Relaxed structures: MoPb2

In MoPb2, every Pb atom was replaced by C or Sn. Each began in the structure of MoPb2, and the atoms and the lattice relaxed within its symmetry.

MoSn2 (P6222), held on the lattice of MoPb2, relaxed in LDA:
{"group": "P6_222", "cell": {"a": 5.403, "c": 7.482}, "sites": [["Mo", "3d", 0, 0.5, "1/6"], ["Sn", "6j", 0.1711, 0.3422, 0.5]]}
